Relaxed structures from a DFT study of interstitial Zn in As2Se3 (P21/c)

They can include metastable forms and reference structures, such as a clean host or a free molecule. Learned potentials proposed many of the starting structures, and made any amorphous part.

A periodic cell (24 As, 36 Se and 1 Zn atoms, charge +2), relaxed in r2SCAN+rVV10:
61
Lattice="0 9.9959 0 0.1042 0 12.0943 12.9675 0 0.0064" pbc="T T T"
As 3.978 6.898 0.012
As 8.121 6.779 0.118
As 12.356 6.79 0.073
Se 0.133 8.781 1.194
Se 8.761 8.811 1.203
Se 4.463 8.868 1.227
Se 6.37 2.009 1.425
Se 10.588 2.005 1.497
Se 2.175 5.955 1.542
Se 1.81 2.094 1.556
Se 6.587 5.913 1.819
Se 10.884 5.895 1.809
Zn 2.975 4.021 2.711
As 1.684 7.967 2.863
As 6.053 8.012 2.867
As 10.319 7.989 2.866
As 0.089 2.932 3.243
As 5.096 2.904 3.247
As 9.179 3.034 3.218
Se 12.744 0.784 4.235
Se 4.253 0.894 4.237
Se 8.589 0.913 4.219
Se 0.287 6.947 4.557
Se 4.622 6.99 4.553
Se 8.92 6.963 4.579
Se 1.833 3.814 4.88
Se 6.471 3.844 4.934
Se 10.764 3.776 4.915
As 2.717 1.76 5.909
As 11.289 1.681 5.998
As 7.126 1.761 5.974
As 1.705 8.197 6.159
As 6.041 8.211 6.151
As 10.309 8.212 6.171
Se 2.352 6.173 7.235
Se 6.66 6.175 7.245
Se 11.004 6.19 7.244
Se 4.096 2.97 7.504
Se 12.762 2.893 7.55
Se 8.52 2.991 7.57
Se 0.186 9.095 7.845
Se 4.52 9.098 7.831
Se 8.796 9.082 7.874
As 3.965 6.987 8.845
As 8.233 6.973 8.904
As 12.541 7.016 8.912
As 11.386 1.888 9.292
As 2.722 1.951 9.271
As 7.081 1.978 9.265
Se 10.832 4.05 10.228
Se 6.473 4.111 10.232
Se 2.169 4.078 10.271
Se 6.828 8.028 10.615
Se 2.6 8.052 10.573
Se 11.098 8.064 10.595
Se 4.319 1.196 10.935
Se 8.596 1.225 10.995
Se 12.973 1.175 10.976
As 0.555 3.3 11.912
As 5.001 3.252 11.95
As 9.323 3.298 11.973

A periodic cell (24 As, 36 Se and 1 Zn atoms, charge +2), relaxed in r2SCAN+rVV10:
61
Lattice="0 9.9959 0 0.1042 0 12.0943 12.9675 0 0.0064" pbc="T T T"
As 8.011 6.762 0.102
As 12.532 6.883 0.081
As 3.779 6.723 0.151
Se 8.689 8.812 1.149
Se 4.385 8.784 1.194
Se 0.134 8.894 1.197
Se 6.332 1.958 1.437
Se 1.965 2.108 1.406
Se 10.634 2.094 1.46
Se 10.818 5.97 1.737
Se 6.554 5.889 1.844
Se 2.223 5.927 1.876
As 1.715 8.072 2.845
As 10.247 8.105 2.833
As 5.96 7.999 2.857
As 9.092 3.013 3.095
As 4.933 2.986 3.153
As 0.744 3.052 3.238
Zn 12.224 5.069 3.561
Se 4.318 0.872 4.164
Se 8.653 0.91 4.164
Se 12.899 1.016 4.164
Se 0.202 7.139 4.547
Se 4.573 6.929 4.564
Se 8.906 7.063 4.579
Se 2.283 3.8 4.889
Se 6.471 3.77 4.851
Se 10.571 3.874 4.917
As 2.848 1.708 5.915
As 7.104 1.711 5.895
As 11.452 1.819 5.925
As 5.947 8.162 6.159
As 10.291 8.303 6.203
As 1.868 8.235 6.326
Se 6.625 6.143 7.232
Se 10.977 6.255 7.234
Se 2.262 6.086 7.273
Se 4.245 2.899 7.536
Se 8.485 2.93 7.517
Se 12.865 3.026 7.487
Se 4.3 8.962 7.83
Se 0.257 9.116 7.903
Se 8.746 9.09 7.902
As 3.865 6.84 8.935
As 8.174 6.965 8.9
As 12.57 7.001 8.891
As 2.777 1.936 9.24
As 11.438 2.016 9.218
As 7.144 1.875 9.253
Se 6.531 4.011 10.201
Se 2.22 4.096 10.185
Se 10.849 4.143 10.191
Se 2.487 7.937 10.633
Se 6.736 7.995 10.589
Se 11.174 8.037 10.618
Se 4.297 1.162 10.947
Se 8.775 1.177 10.896
Se 12.981 1.243 10.918
As 5.04 3.215 11.939
As 0.649 3.331 11.882
As 9.333 3.272 11.896

A periodic cell (24 As, 36 Se and 1 Zn atoms), relaxed in r2SCAN+rVV10:
61
Lattice="0 9.9959 0 0.1042 0 12.0943 12.9675 0 0.0064" pbc="T T T"
As 3.709 6.573 0.008
As 12.493 6.675 0.131
As 8.108 6.764 0.12
Se 0.229 8.72 1.213
Se 4.347 8.725 1.19
Se 8.768 8.81 1.163
Se 2.22 5.477 1.381
Se 1.984 2.046 1.508
Se 10.586 2.02 1.48
Se 6.229 2.064 1.477
Se 6.578 5.932 1.837
Se 10.939 5.915 1.863
As 5.986 8.041 2.842
As 10.359 8.059 2.825
Zn 2.692 9.986 2.797
As 1.629 7.814 2.907
As 0.482 3.038 3.197
As 4.875 3.132 3.188
As 9.212 3.08 3.195
Se 12.921 0.917 4.235
Se 8.608 0.978 4.22
Se 4.355 1.006 4.327
Se 4.604 7.05 4.576
Se 8.956 7.077 4.564
Se 0.105 7.164 4.689
Se 2.042 3.904 4.832
Se 6.434 3.888 4.871
Se 10.796 3.866 4.854
As 7.121 1.844 5.939
As 11.378 1.81 5.935
As 2.663 1.892 5.958
As 1.617 8.308 6.212
As 6.045 8.256 6.165
As 10.36 8.276 6.192
Se 2.331 6.234 7.186
Se 6.708 6.219 7.221
Se 10.945 6.215 7.258
Se 4.107 3.006 7.537
Se 8.511 3.045 7.548
Se 12.81 2.983 7.546
Se 4.521 9.116 7.863
Se 8.803 9.135 7.89
Se 0.134 9.102 7.966
As 3.899 6.997 8.851
As 8.259 7.019 8.904
As 12.53 6.963 8.937
As 2.731 1.836 9.22
As 7.093 1.99 9.242
As 11.432 1.915 9.268
Se 2.187 3.993 10.189
Se 6.458 4.093 10.239
Se 10.879 4.052 10.264
Se 2.458 7.945 10.558
Se 6.817 7.991 10.619
Se 11.15 7.957 10.667
Se 4.323 1.126 10.884
Se 13.005 1.129 10.923
Se 8.639 1.21 10.926
As 4.904 3.227 11.913
As 0.657 3.255 11.887
As 9.317 3.257 11.963

A periodic cell (48 As, 72 Se and 1 Zn atoms), relaxed in r2SCAN+rVV10:
121
Lattice="0.1042 9.9959 12.0943 -0.1042 9.9959 -12.0943 -12.9675 9.9959 -0.0064" pbc="T T T"
Se -2.517 11.994 -10.606
Se -6.535 15.907 -10.258
Zn -10.437 20.038 -9.37
As -11.444 17.845 -9.209
As -3.934 13.014 -8.885
Se -4.52 10.9 -7.888
Se -0.181 10.911 -7.873
Se -8.522 17.042 -7.504
Se -12.932 17.186 -7.389
Se -6.685 13.798 -7.261
Se -2.353 13.821 -7.228
As -6.042 11.761 -6.177
As -1.719 11.779 -6.143
As -10.426 21.834 -6.124
As -2.757 8.28 -5.907
As -7.065 18.229 -5.923
As -11.47 18.341 -5.854
Se -6.41 16.18 -4.871
Se -2.119 16.195 -4.859
Se -10.794 16.252 -4.875
Se -2.161 6.219 -4.838
Se -8.961 13.002 -4.573
Se -4.633 12.992 -4.586
Se -0.292 12.982 -4.564
Se -8.986 22.971 -4.563
Se -4.297 9.123 -4.194
Se -8.543 19.085 -4.185
Se -4.26 19.1 -4.206
Se -12.963 19.122 -4.086
As -4.876 7.01 -3.195
As -0.581 6.978 -3.167
As -9.188 16.965 -3.218
As -4.832 16.981 -3.207
As -0.52 16.985 -3.204
As -10.354 11.961 -2.856
As -10.365 21.839 -2.859
As -6.023 11.979 -2.85
As -1.687 11.959 -2.822
As -5.999 21.982 -2.848
Se -10.99 14.08 -1.874
Se -6.614 14.104 -1.869
Se -10.883 23.971 -1.87
Se -2.23 4.052 -1.818
Se -2.27 14.089 -1.834
Se -6.276 8.013 -1.459
Se -10.587 17.949 -1.472
Se -6.244 17.973 -1.473
Se -1.899 17.982 -1.463
Se -1.995 7.941 -1.425
Se -0.107 1.13 -1.162
Se -8.784 11.209 -1.167
Se -4.45 11.209 -1.178
Se -0.104 11.153 -1.2
Se -8.732 21.094 -1.242
Se -4.432 21.18 -1.183
As -12.538 13.247 -0.207
As -8.184 23.166 -0.155
As -3.795 3.233 -0.113
As -8.121 13.278 -0.147
As -3.787 13.261 -0.124
As -12.371 23.206 -0.11
As -9.304 26.533 0.004
As -0.574 6.716 0.145
As -4.901 6.753 0.126
As -9.177 16.734 0.12
As -4.832 16.743 0.113
As -0.475 16.672 0.102
Se -8.663 8.709 1.164
Se -4.242 8.795 1.19
Se -12.88 18.773 1.16
Se -8.535 18.784 1.176
Se -4.209 18.793 1.174
Se -12.796 28.724 1.221
Se -10.78 25.443 1.383
Se -6.725 12.045 1.462
Se -2.396 12 1.459
Se -11.004 12.206 1.509
Se -11.035 21.853 1.467
Se -6.744 21.977 1.454
Se -10.698 15.899 1.842
Se -6.342 15.895 1.847
Se -2.019 15.892 1.843
Se -2.076 5.888 1.879
As -7.034 8.018 2.836
As -11.295 18.019 2.826
As -6.949 18.01 2.835
As -2.609 18.021 2.824
As -2.663 8.016 2.852
As -3.763 13.028 3.197
As -12.537 13.066 3.248
As -8.053 13.112 3.205
As -12.422 22.945 3.165
As -8.166 22.978 3.176
Se -4.373 10.915 4.2
Se -0.072 10.864 4.214
Se -8.728 20.874 4.218
Se -8.648 10.991 4.29
Se -4.07 7.02 4.581
Se -12.702 17.011 4.553
Se -8.356 17.007 4.562
Se -4.017 17.028 4.57
Se -10.876 23.796 4.826
Se -6.496 13.825 4.891
Se -2.175 13.798 4.857
Se -10.908 13.864 4.861
As -1.582 11.738 5.925
As -10.246 21.76 5.919
As -5.832 11.767 5.951
As -11.301 18.251 6.14
As -2.647 8.242 6.167
As -6.966 18.258 6.154
Se -10.647 16.206 7.19
Se -6.342 16.215 7.232
Se -4.459 13.014 7.54
Se -0.189 12.961 7.535
Se -12.817 19.098 7.859
Se -8.491 19.126 7.855
As -9.087 17.012 8.857
As -1.58 11.919 9.258
Se -6.546 14.076 10.246
Se -10.533 17.956 10.559

A periodic cell (48 As and 72 Se atoms), relaxed in r2SCAN+rVV10:
120
Lattice="0.1042 9.9959 12.0943 -0.1042 9.9959 -12.0943 -12.9675 9.9959 -0.0064" pbc="T T T"
Se -2.509 12.01 -10.62
Se -6.478 15.895 -10.245
As -11.363 18.019 -9.245
As -3.918 13.013 -8.889
Se -4.514 10.897 -7.894
Se -0.196 10.898 -7.903
Se -12.784 17.011 -7.524
Se -8.461 17.013 -7.514
Se -6.663 13.798 -7.238
Se -2.339 13.799 -7.226
As -1.694 11.748 -6.169
As -6.018 11.754 -6.169
As -10.333 21.73 -6.186
As -2.739 8.252 -5.92
As -11.392 18.246 -5.923
As -7.065 18.243 -5.917
Se -2.112 6.197 -4.863
Se -10.756 16.192 -4.87
Se -6.41 16.191 -4.869
Se -2.091 16.191 -4.866
Se -8.938 12.985 -4.577
Se -4.62 12.991 -4.576
Se -0.284 12.973 -4.578
Se -8.937 22.96 -4.588
Se -4.253 9.102 -4.197
Se -12.903 19.089 -4.196
Se -8.573 19.078 -4.187
Se -4.235 19.088 -4.192
As -4.845 6.984 -3.203
As -0.53 6.974 -3.196
As -9.166 16.955 -3.207
As -4.829 16.968 -3.205
As -0.505 16.968 -3.205
As -10.33 21.94 -2.859
As -6.005 21.973 -2.854
As -10.341 11.973 -2.846
As -6.018 11.982 -2.841
As -1.687 11.969 -2.845
Se -10.94 14.089 -1.854
Se -10.915 24.056 -1.857
Se -2.283 4.085 -1.849
Se -6.61 14.1 -1.847
Se -2.266 14.088 -1.847
Se -6.254 7.99 -1.471
Se -1.94 7.977 -1.463
Se -10.565 17.956 -1.473
Se -6.237 17.969 -1.473
Se -1.906 17.971 -1.469
Se -0.114 1.194 -1.181
Se -8.761 11.198 -1.18
Se -4.436 11.202 -1.18
Se -0.106 11.174 -1.187
Se -8.737 21.163 -1.203
Se -4.433 21.185 -1.188
As -3.798 3.245 -0.126
As -12.442 13.236 -0.127
As -8.118 13.25 -0.123
As -3.779 13.248 -0.126
As -12.421 23.215 -0.129
As -8.122 23.212 -0.132
As -4.866 6.748 0.124
As -0.546 6.733 0.127
As -9.166 16.728 0.123
As -4.833 16.74 0.12
As -0.506 16.739 0.127
As -9.164 26.739 0.121
Se -8.53 8.797 1.181
Se -4.219 8.795 1.183
Se -12.857 18.778 1.172
Se -8.522 18.782 1.174
Se -4.193 18.792 1.176
Se -12.834 28.787 1.178
Se -11.047 12.01 1.473
Se -6.715 12.016 1.468
Se -2.39 12 1.464
Se -11.028 21.966 1.459
Se -6.719 21.983 1.466
Se -10.674 15.883 1.848
Se -6.337 15.894 1.847
Se -2.055 5.894 1.853
Se -2.016 15.9 1.854
Se -10.668 25.896 1.853
As -6.951 8.02 2.847
As -2.638 8.016 2.845
As -11.274 18.002 2.832
As -6.939 18.011 2.838
As -2.616 18.017 2.843
As -12.455 13.016 3.198
As -8.122 13.022 3.199
As -3.778 13.018 3.198
As -12.435 22.981 3.186
As -8.13 22.991 3.191
Se -8.714 10.898 4.181
Se -4.38 10.905 4.191
Se -0.062 10.874 4.201
Se -8.717 20.882 4.204
Se -4.039 7.016 4.583
Se -12.673 16.998 4.569
Se -8.346 17.005 4.568
Se -4.024 17.013 4.571
Se -10.877 13.79 4.865
Se -6.532 13.798 4.859
Se -2.187 13.791 4.855
Se -10.864 23.782 4.851
As -5.888 11.748 5.92
As -1.571 11.741 5.922
As -10.229 21.738 5.925
As -2.629 8.246 6.172
As -11.274 18.233 6.16
As -6.954 18.245 6.163
Se -10.63 16.186 7.223
Se -6.316 16.196 7.225
Se -4.496 12.991 7.514
Se -0.179 12.976 7.521
Se -12.78 19.085 7.887
Se -8.465 19.094 7.888
As -9.054 16.977 8.885
As -1.59 11.964 9.245
Se -6.513 14.087 10.241
Se -10.46 17.976 10.62

A periodic cell (24 As, 36 Se and 1 Zn atoms), relaxed in r2SCAN+rVV10:
61
Lattice="0 9.9959 0 0.1042 0 12.0943 12.9675 0 0.0064" pbc="T T T"
As 8.135 6.672 0.014
As 12.466 6.723 0.079
As 3.826 6.804 0.077
Se 8.754 8.718 1.057
Se 0.116 8.82 1.07
Se 4.53 8.873 1.074
Se 10.782 1.926 1.379
Se 1.809 2.034 1.531
Se 6.061 2.019 1.479
Se 6.587 5.888 1.752
Se 10.947 5.859 1.757
Se 2.335 6 1.822
As 6.088 8.044 2.731
As 10.372 8.024 2.722
As 1.7 8.139 2.756
As 9.079 2.684 3.132
As 0.397 3.036 3.24
As 4.936 3.12 3.313
Se 8.9 0.442 3.915
Se 12.861 0.909 4.257
Se 4.315 1.098 4.455
Se 9.018 6.997 4.488
Se 0.328 7.096 4.484
Se 4.612 7.082 4.451
Se 6.914 3.772 4.617
Se 10.524 3.711 4.822
Se 1.983 3.901 4.853
Zn 7.596 0.276 5.925
As 11.262 1.731 5.909
As 2.587 1.918 6.028
As 10.502 8.17 6.046
As 5.94 8.241 6.122
As 1.696 8.32 6.119
As 6.53 2.339 6.49
Se 11.071 6.131 7.14
Se 2.36 6.246 7.135
Se 6.721 6.202 7.093
Se 12.637 3.016 7.501
Se 3.83 3.166 7.685
Se 8.41 3.244 7.809
Se 0.15 9.109 7.842
Se 8.96 9.123 7.775
Se 4.518 9.112 7.864
As 3.908 6.97 8.842
As 8.254 6.978 8.773
As 12.615 6.958 8.839
As 11.281 1.987 9.233
As 2.396 2.07 9.327
As 7.009 2.112 9.437
Se 10.805 4.103 10.283
Se 1.932 4.161 10.349
Se 6.303 4.167 10.432
Se 11.159 7.92 10.543
Se 2.512 7.999 10.549
Se 6.876 7.972 10.505
Se 4.067 1.226 10.913
Se 12.903 1.166 10.855
Se 8.579 1.226 11.011
As 4.705 3.239 12.028
As 0.398 3.191 12.056
As 9.396 3.218 12.07

A periodic cell (48 As, 72 Se and 1 Zn atoms), relaxed in r2SCAN+rVV10:
121
Lattice="0.1042 9.9959 12.0943 -0.1042 9.9959 -12.0943 -12.9675 9.9959 -0.0064" pbc="T T T"
Se -2.522 11.956 -10.528
Se -6.462 15.853 -10.245
As -11.341 18.042 -9.247
As -3.967 12.978 -8.84
Se -0.234 10.886 -7.882
Se -4.58 10.873 -7.839
Se -8.437 17.048 -7.559
Se -12.745 17.035 -7.519
Se -6.708 13.792 -7.188
Se -2.392 13.778 -7.189
As -6.082 11.746 -6.116
As -1.741 11.722 -6.15
As -10.528 21.875 -6.111
As -2.74 8.241 -5.917
As -7.107 18.229 -5.911
As -11.368 18.278 -5.92
Se -2.061 6.175 -4.906
Se -10.683 16.227 -4.881
Se -6.33 16.219 -4.871
Se -2.015 16.126 -4.834
Se -0.352 12.964 -4.559
Se -8.986 13.002 -4.531
Se -4.674 12.979 -4.532
Se -9.378 23.245 -4.473
Se -4.054 19.14 -4.267
Se -4.252 9.053 -4.188
Se -12.886 19.082 -4.19
Se -8.529 19.128 -4.18
As -4.843 6.911 -3.24
As -0.5 6.948 -3.224
As -9.135 16.997 -3.191
As -4.776 17.034 -3.226
As -0.443 16.976 -3.178
As -10.393 11.993 -2.809
As -6.072 11.978 -2.787
As -1.761 11.956 -2.83
As -10.573 22.04 -2.745
As -6.038 22.093 -2.663
Se -2.328 14.084 -1.851
Se -10.981 14.104 -1.81
Se -6.668 14.09 -1.784
Se -2.316 4.091 -1.748
Se -11.094 24.133 -1.703
Se -6.229 7.921 -1.495
Se -1.919 7.919 -1.491
Se -10.552 17.993 -1.48
Se -6.174 18.014 -1.49
Se -1.881 17.962 -1.452
Se -4.476 11.186 -1.154
Se -0.182 11.18 -1.165
Se -8.879 21.217 -1.186
Se -0.154 1.181 -1.137
Se -8.826 11.187 -1.145
Se -4.5 21.201 -1.031
As -12.478 13.227 -0.089
As -8.189 13.23 -0.067
As -3.763 13.212 -0.074
As -3.792 3.243 0
As -12.606 23.216 -0.016
As -8.282 23.226 -0.027
As -4.849 6.625 0.074
As -0.495 6.694 0.093
As -4.798 16.742 0.118
As -9.145 16.761 0.117
As -9.128 26.748 0.13
As -0.495 16.724 0.155
Se -4.221 8.676 1.126
Se -12.852 18.77 1.134
Se -8.459 8.814 1.168
Se -8.474 18.816 1.156
Se -4.162 18.782 1.196
Se -12.826 28.784 1.183
Se -2.298 11.952 1.383
Se -11.067 12.008 1.505
Se -6.814 11.967 1.522
Se -6.844 22.002 1.537
Se -11.169 21.993 1.551
Se -1.984 5.803 1.789
Se -6.341 15.893 1.813
Se -10.636 15.925 1.851
Se -2.005 15.873 1.872
Se -10.622 25.916 1.879
As -6.86 8.014 2.8
As -2.577 7.963 2.76
As -6.926 18.005 2.837
As -11.259 18.056 2.806
As -2.59 17.994 2.863
As -3.856 12.678 3.205
As -12.555 13.001 3.174
As -8.048 13.048 3.335
As -12.556 22.997 3.298
As -8.224 23.007 3.275
Se -4.001 10.409 3.943
Se -0.113 10.879 4.302
Se -8.811 20.894 4.265
Se -8.701 11.005 4.435
Se -3.914 6.956 4.56
Se -12.645 17.047 4.551
Se -8.364 17.02 4.552
Se -4.018 17.001 4.574
Se -6.198 13.739 4.743
Se -11.034 13.875 4.834
Se -2.385 13.695 4.881
Se -10.949 23.811 4.924
Zn -5.313 10.217 5.914
As -1.68 11.709 5.996
As -10.307 21.764 5.988
As -2.423 8.144 6.098
As -6.956 18.227 6.155
As -11.273 18.306 6.167
As -6.406 12.23 6.613
Se -10.662 16.229 7.198
Se -6.322 16.155 7.183
Se -0.295 12.978 7.577
Se -4.48 13.16 7.794
Se -12.801 19.111 7.901
Se -8.445 19.082 7.898
As -9.059 16.966 8.87
As -1.669 11.973 9.325
Se -6.628 14.161 10.432
Se -10.43 17.98 10.628

A periodic cell (24 As, 36 Se and 1 Zn atoms), relaxed in r2SCAN+rVV10:
61
Lattice="0 9.9959 0 0.1042 0 12.0943 12.9675 0 0.0064" pbc="T T T"
As 4.06 6.849 0.245
As 8.137 6.769 0.219
Zn 0.754 6.915 0.198
Se 8.766 8.853 1.22
Se 4.57 8.93 1.262
Se 0.299 8.976 1.347
Se 10.629 2.04 1.438
Se 6.272 2.146 1.434
Se 1.977 2.241 1.424
Se 2.396 6.035 1.919
Se 6.565 5.984 1.929
Se 10.793 5.939 2.015
As 10.395 8.16 2.875
As 6.088 8.104 2.986
As 1.812 8.218 2.984
As 9.196 3.075 3.14
As 0.52 3.155 3.146
As 4.868 3.111 3.186
Se 8.582 0.939 4.109
Se 4.256 0.971 4.119
Se 12.918 0.988 4.077
Se 4.651 7.033 4.643
Se 0.359 7.089 4.618
Se 8.953 7.098 4.595
Se 6.45 3.825 4.872
Se 10.726 3.818 4.862
Se 2.082 3.855 4.862
As 11.41 1.722 5.816
As 2.714 1.76 5.837
As 7.084 1.739 5.857
As 10.326 8.251 6.236
As 1.752 8.195 6.275
As 6.054 8.207 6.285
Se 10.966 6.171 7.242
Se 2.322 6.131 7.341
Se 6.673 6.138 7.303
Se 12.825 2.802 7.479
Se 4.135 2.91 7.475
Se 8.524 2.89 7.48
Se 0.179 9.083 7.927
Se 8.756 9.061 7.92
Se 4.515 9.015 8
As 3.962 6.86 8.947
As 12.456 7.008 8.942
As 8.27 6.936 8.964
As 11.473 1.563 9.123
As 2.741 1.904 9.202
As 7.093 1.915 9.198
Se 10.895 3.744 9.995
Se 2.054 4.019 10.137
Se 6.522 4.061 10.158
Se 10.975 7.993 10.635
Se 2.625 7.987 10.722
Se 6.839 7.964 10.678
Se 13.004 0.993 10.917
Se 4.32 1.226 10.913
Se 8.613 1.152 10.913
As 9.398 3.22 11.831
As 11.679 5.959 11.826
As 0.544 3.154 11.852
As 4.977 3.307 11.886

A periodic cell (48 As, 72 Se and 1 Zn atoms), relaxed in r2SCAN+rVV10:
121
Lattice="0.1042 9.9959 12.0943 -0.1042 9.9959 -12.0943 -12.9675 9.9959 -0.0064" pbc="T T T"
Se -2.482 12.002 -10.652
Se -6.514 15.924 -10.188
As -11.421 18.032 -9.207
As -3.9 13.026 -8.929
Se -4.491 10.901 -7.923
Se -0.217 10.898 -7.89
Se -12.829 17.017 -7.475
Se -8.517 17.025 -7.482
Se -6.609 13.806 -7.235
Se -2.343 13.803 -7.237
As -6 11.741 -6.192
As -1.724 11.749 -6.163
As -10.379 21.747 -6.194
As -2.789 8.239 -5.91
As -11.455 18.249 -5.865
As -7.103 18.233 -5.888
Se -2.132 6.196 -4.846
Se -10.869 16.188 -4.794
Se -6.495 16.162 -4.844
Se -2.147 16.18 -4.843
Se -8.949 12.956 -4.586
Se -4.61 12.967 -4.579
Se -0.312 12.973 -4.569
Se -8.958 22.943 -4.593
Se -4.298 9.094 -4.19
Se -8.629 19.045 -4.152
Se -12.978 19.14 -4.159
Se -4.317 19.053 -4.14
As -9.194 16.895 -3.216
As -4.896 16.921 -3.189
As -0.535 16.893 -3.185
As -4.827 6.983 -3.134
As -0.643 7.053 -3.143
As -10.344 11.93 -2.859
As -6.022 11.961 -2.854
As -6.027 21.924 -2.865
As -10.362 21.953 -2.853
As -1.691 11.958 -2.818
Se -2.249 3.767 -2.08
Se -11.015 14.028 -1.874
Se -6.632 14.079 -1.863
Se -10.973 24.082 -1.9
Se -2.3 14.08 -1.844
Se -6.271 7.97 -1.421
Se -2.132 8.005 -1.443
Se -6.288 17.948 -1.441
Se -1.938 17.902 -1.449
Se -10.477 18.028 -1.38
Se -8.761 11.181 -1.183
Se -4.458 11.193 -1.174
Se -4.477 21.128 -1.183
Se -8.771 21.223 -1.176
Se -0.122 11.184 -1.138
As -1.432 5.954 -0.255
As -3.731 3.207 -0.233
As -12.556 13.115 -0.198
As -8.113 23.291 -0.16
As -8.146 13.241 -0.137
As -3.815 13.247 -0.122
As -12.441 23.266 -0.13
Zn -12.265 16.948 0.116
As -4.879 6.759 0.201
As -4.875 16.729 0.152
As -0.535 16.714 0.169
As -8.982 16.817 0.207
As -9.202 26.733 0.171
Se -8.59 8.81 1.21
Se -4.243 8.834 1.223
Se -4.232 18.777 1.207
Se -12.905 28.776 1.221
Se -8.453 18.875 1.265
Se -12.763 18.965 1.333
Se -11.116 11.985 1.444
Se -6.744 12.031 1.469
Se -2.414 12.029 1.474
Se -6.721 22.075 1.452
Se -10.961 22.166 1.457
Se -10.655 15.961 1.844
Se -6.41 15.909 1.887
Se -2.065 15.869 1.883
Se -10.711 25.907 1.91
Se -2.16 5.934 2.05
As -7.01 8.047 2.881
As -2.593 8.158 2.867
As -6.89 18.036 2.938
As -2.655 17.985 2.873
As -11.241 18.142 2.935
As -12.501 13.012 3.182
As -8.153 13.03 3.202
As -3.822 13.034 3.205
As -12.427 23.077 3.185
As -8.111 23.064 3.204
Se -4.451 10.904 4.149
Se -0.06 10.925 4.102
Se -8.77 10.91 4.17
Se -8.707 20.931 4.165
Se -4.04 7.124 4.607
Se -8.332 17.01 4.623
Se -4.063 16.969 4.602
Se -12.673 17.052 4.61
Se -10.913 13.804 4.84
Se -6.58 13.787 4.882
Se -2.235 13.765 4.881
Se -10.876 23.802 4.895
As -1.579 11.666 5.839
As -5.937 11.716 5.904
As -10.237 21.725 5.897
As -2.654 8.268 6.238
As -11.247 18.195 6.222
As -6.944 18.229 6.241
Se -10.603 16.138 7.261
Se -6.312 16.177 7.292
Se -0.197 12.788 7.493
Se -4.49 12.892 7.496
Se -12.758 19.015 7.946
Se -8.467 19.064 7.959
As -9.05 16.937 8.942
As -1.582 11.59 9.126
Se -6.483 14.069 10.193
Se -10.495 17.945 10.65
Se 0.005 11.015 10.865

A periodic cell (24 As, 36 Se and 1 Zn atoms, charge +1, atomic moments summing to 0.5 μB), relaxed in r2SCAN+rVV10:
61
Lattice="0 9.9959 0 0.1042 0 12.0943 12.9675 0 0.0064" pbc="T T T"
Zn 2.168 9.986 0.027
As 3.821 6.597 0.195
As 8.103 6.726 0.172
As 12.527 6.746 0.159
Se 4.449 8.748 1.153
Se 8.755 8.782 1.203
Se 0.308 8.849 1.349
Se 6.207 2.021 1.475
Se 10.583 2.003 1.489
Se 2.004 2.159 1.466
Se 2.333 5.822 1.922
Se 6.542 5.927 1.888
Se 11.026 5.947 1.883
As 6.014 8.04 2.92
As 10.321 8.048 2.886
As 1.888 7.988 2.998
As 0.405 2.989 3.24
As 4.832 3.019 3.229
As 9.189 3.03 3.206
Se 12.898 0.832 4.206
Se 4.225 0.885 4.205
Se 8.618 0.915 4.233
Se 0.367 7.041 4.634
Se 4.615 7.002 4.617
Se 8.951 7.001 4.592
Se 1.989 3.779 4.877
Se 6.404 3.791 4.9
Se 10.807 3.782 4.858
As 2.682 1.715 5.892
As 7.072 1.739 5.927
As 11.392 1.713 5.93
As 10.337 8.221 6.219
As 1.764 8.255 6.247
As 6.021 8.25 6.214
Se 11.013 6.17 7.242
Se 2.456 6.187 7.257
Se 6.597 6.178 7.287
Se 4.077 2.931 7.506
Se 12.795 2.963 7.527
Se 8.463 2.959 7.551
Se 8.791 9.044 7.913
Se 0.218 9.08 7.933
Se 4.519 9.138 7.938
As 8.221 6.925 8.935
As 12.583 6.944 8.914
As 4.038 6.982 8.895
As 2.556 1.986 9.142
As 11.399 1.921 9.224
As 7.092 1.914 9.257
Se 2.106 4.152 10.214
Se 6.393 4.016 10.262
Se 10.87 4.035 10.254
Se 2.442 7.821 10.674
Se 11.203 7.939 10.666
Se 6.83 7.953 10.654
Se 4.134 1.119 10.791
Se 8.658 1.175 10.938
Se 12.966 1.216 10.992
As 0.619 3.372 11.939
As 4.888 3.22 11.984
As 9.312 3.23 11.97

A periodic cell (24 As, 36 Se and 1 Zn atoms, charge +1, atomic moments summing to 0.5 μB), relaxed in r2SCAN+rVV10:
61
Lattice="0 9.9959 0 0.1042 0 12.0943 12.9675 0 0.0064" pbc="T T T"
As 3.757 6.723 0.175
As 8.085 6.694 0.183
As 12.419 6.71 0.171
Se 8.795 8.745 1.21
Se 0.029 8.774 1.237
Se 4.396 8.773 1.22
Se 1.981 1.954 1.511
Se 6.326 1.982 1.489
Se 10.56 1.99 1.465
Se 10.897 5.805 1.869
Se 2.226 5.887 1.881
Se 6.56 5.853 1.898
As 10.388 7.949 2.823
As 1.649 8.002 2.884
As 5.96 7.979 2.886
As 9.053 2.921 3.117
As 0.627 3.022 3.223
As 4.924 3.026 3.173
Se 8.546 0.806 4.195
Se 12.86 0.946 4.231
Se 4.462 0.872 4.31
Se 0.269 6.97 4.607
Se 4.588 6.981 4.632
Se 8.833 7.087 4.624
Se 10.649 3.808 4.79
Se 2.209 3.74 4.892
Se 6.459 3.807 4.907
As 7.012 1.59 5.895
As 2.848 1.688 5.955
As 11.367 1.765 5.951
Zn 8.646 4.925 6.102
As 1.665 8.203 6.2
As 6.009 8.251 6.178
As 10.299 8.334 6.218
Se 10.947 6.227 7.205
Se 2.296 6.155 7.264
Se 6.741 6.094 7.404
Se 8.566 2.775 7.501
Se 12.799 2.974 7.515
Se 4.201 2.963 7.555
Se 0.119 9.037 7.911
Se 4.526 9.012 7.909
Se 8.773 9.127 7.897
As 3.862 6.899 8.938
As 12.523 6.942 8.957
As 8.297 6.974 9.028
As 2.822 1.932 9.283
As 11.436 1.934 9.274
As 6.994 1.995 9.299
Se 2.223 4.047 10.277
Se 10.842 4.05 10.262
Se 6.533 4.152 10.255
Se 2.477 7.947 10.645
Se 6.809 7.938 10.679
Se 11.132 7.96 10.668
Se 13.012 1.149 10.932
Se 4.435 1.172 10.929
Se 8.605 1.178 10.906
As 9.277 3.229 11.941
As 0.707 3.187 11.982
As 5.043 3.24 12
